Relaxed structures from a DFT study of InAs (F-43m) with Mg on 6.25% of the In sites (1.1×10²¹ cm⁻³); periodic array of neutral dopants, at the undoped r2SCAN+rVV10 lattice

They can include metastable forms, forms that only their symmetry keeps from distorting, and reference structures, such as a clean host or a free molecule. Many lattices were held, and may come from another functional.

A doped cell (In15MgAs16), relaxed in r2SCAN on the undoped crystal's lattice:
{"group": "I-43m", "cell": {"a": 12.165}, "sites": [["As", "8c", 0.1229, 0.1229, 0.1229], ["As", "24g", 0.1247, 0.1247, 0.6258], ["In", "6b", 0, 0, 0.5], ["In", "24g", 0.0028, 0.249, 0.249], ["Mg", "2a", 0, 0, 0]]}
